Ni2CuAl4 (R-3m)

The starting structure is a calculated one from the Alexandria database (agm005980283).

We optimised the atoms and lattice with plane-wave r2SCAN in our DFT code, keeping the symmetry. We then ran the hybrid HSE06 (our DFT code) on the result. For comparison we relaxed it with PBEsol (our DFT code) and the machine-learned potential MACE-MPA-0.

Computing times, on virtual CPUs of a shared AMD EPYC server
Method | k-points | One run
r2SCAN (our DFT code) | 11×11×11 | 73 s on 1 CPU
r2SCAN (VASP) | 11×11×11 | not given
PBEsol (our DFT code) | 11×11×11 | 43 s on 1 CPU
r2SCAN (our DFT code, second run) | 11×11×11 | 40 s on 1 CPU
r2SCAN-L (VASP) | 11×11×11 | not given
HISS (our DFT code) | 10×10×10 | 38 s on 12 CPUs
HSE06 (our DFT code) | 10×10×10 | 70 s on 12 CPUs
MACE-MPA-0 | n/a | under 1 s on 1 CPU
One run is the wall time to compute the 7-atom cell from scratch, at fixed geometry with those k-points, plus any analysis of its bands, orbitals and charges, which differs between methods.

The properties listed below are for a state with no moment on Ni. HSE06 tends to make a metal's bands too wide and its moments too large, so a GGA is often nearer to measurement. The density of states is a broadened average over interpolated bands, and can be 20% or more from the value at the Fermi level itself.

The crystal is trigonal (R-3m). Its primitive cell in extended XYZ format, in Å:
7
Lattice="4.0591 0 0 -2.0295 -3.5153 0 0 2.3435 -6.531" pbc="T T T"
Al 2.03 -1.172 -3.991
Al 0 0 -2.54
Al 2.03 1.172 -5.573
Al 0 -2.344 -0.958
Ni 2.03 -1.172 -1.574
Ni 0 0 -4.957
Cu 0 0 0

At 0 K, PBEsol finds no imaginary vibration at the zone centre.

Property | Method and value
Formation energy (eV/atom) | r2SCAN gives −0.491, PBEsol gives −0.479, MACE-MPA-0 gives −0.487
Volume per atom (Å³) | r2SCAN gives 13.31, PBEsol gives 13.27, MACE-MPA-0 gives 13.46
Bulk modulus (GPa) | PBEsol gives 138, MACE-MPA-0 gives 134
Density of states at E_F (states/eV per atom) | r2SCAN gives 0.34, HSE06 gives 0.27, PBEsol gives 0.35
Shear modulus (GPa) | PBEsol gives 59, MACE-MPA-0 gives 67
Debye temperature from elasticity (K) | PBEsol gives 477, MACE-MPA-0 gives 506
Highest phonon at Γ (cm⁻¹) | PBEsol gives 355, MACE-MPA-0 gives 338

It has no band gap in r2SCAN. It has none in HISS or HSE06 either. The force field EAM has no result, as it relaxes the crystal to another structure.